Computed properties of In4N3Br2Cl (Cm)

This crystal was derived from In4N3Cl3 (Cm; itself made from Ga2O3 by substitution) by replacing 66.7% of the Cl by Br in an ordered pattern.

Structure relaxed by PBEsol in the program VASP. Also run on that structure: SCAN (VASP).

Computing times, on virtual CPUs of a shared server
Method | k-points | One run
PBEsol (VASP) | 6×3×6 | 4.5 min on 1 CPU
SCAN (VASP) | 6×3×6 | 6.3 min on 4 CPUs
One run is the wall time to compute the 10-atom cell from scratch, at fixed geometry with those k-points, plus any analysis of its bands, orbitals and charges, which differs between methods.

A machine-learned potential finds that this structure, once disturbed, distorts and gains at least 11 meV per atom. The formation energy's elemental references include the Br2 molecule.

The crystal is monoclinic, Cm (No. 8), with a = 14.476 Å, b = 3.798 Å, c = 8.122 Å, β = 104.2°. Its sites are N 2a (0.4881, 0, 0.750), 2a (0.5335, 0, 0.300), 2a (0.1199, 0, 0.072); Br 2a (0.8263, 0, 0.415), 2a (0.8226, 0, 0.944); Cl 2a (0.1708, 0, 0.607); In 2a (0.3440, 0, 0.697), 2a (0.6525, 0, 0.179), 2a (0.9921, 0, 0.223), 2a (0.0502, 0, 0.812).

Property | Method and value
Band gap (eV) | PBEsol gives 0.09, SCAN gives 0.24
Formation energy (eV/atom) | PBEsol gives −0.120
Volume per atom (Å³) | PBEsol gives 21.65

The machine-learned potential MACE-MPA-0 has no result, as it relaxes the crystal to another structure.